Au3Cu5Sn8 (P-3m1)

The starting structure is that of SnCu (P6_3/mmc), with 3/8 of the Cu replaced by Au in one ordered arrangement.

Structure relaxed by PBEsol in the program GPAW. Relaxed separately: the machine-learned potential SevenNet-0.

Computing times, on virtual CPUs of a shared server
Method | k-points | One run
PBEsol (GPAW) | 9×9×2 | 2.8 min on 8 CPUs
r2SCAN (VASP) | 9×9×2 | not given
SevenNet-0 | n/a | under 1 s on 1 CPU
One run is the wall time to compute the 16-atom cell from scratch, at fixed geometry with those k-points, plus any analysis of its bands, orbitals and charges, which differs between methods.

The density of states is a broadened average over interpolated bands, and can be 20% or more from the value at the Fermi level itself.

data_Au3Cu5Sn8
_symmetry_space_group_name_H-M 'P-3m1'
_symmetry_Int_Tables_number 164
_cell_length_a 4.201
_cell_length_b 4.201
_cell_length_c 20.739
_cell_angle_alpha 90
_cell_angle_beta 90
_cell_angle_gamma 120
loop_
_atom_site_label
_atom_site_fract_x
_atom_site_fract_y
_atom_site_fract_z
Cu1 0 0 0.3729
Cu2 0 0 0.1183
Cu3 0 0 0
Sn1 0.6667 0.3333 0.315
Sn2 0.3333 0.6667 0.1762
Sn3 0.6667 0.3333 0.0588
Sn4 0.3333 0.6667 0.4308
Au1 0 0 0.2457
Au2 0 0 0.5

Property | PBEsol | SevenNet-0
Formation energy (eV/atom) | −0.141 | −0.101
Volume per atom (Å³) | 19.81 | 20.82
Bulk modulus (GPa) | n/a | 76
Density of states within 0.4 eV of E_F (states/eV per atom) | 0.35 | n/a

It has no band gap in PBEsol.

At 0 K, SevenNet-0 finds no imaginary vibration in a supercell of 64 atoms.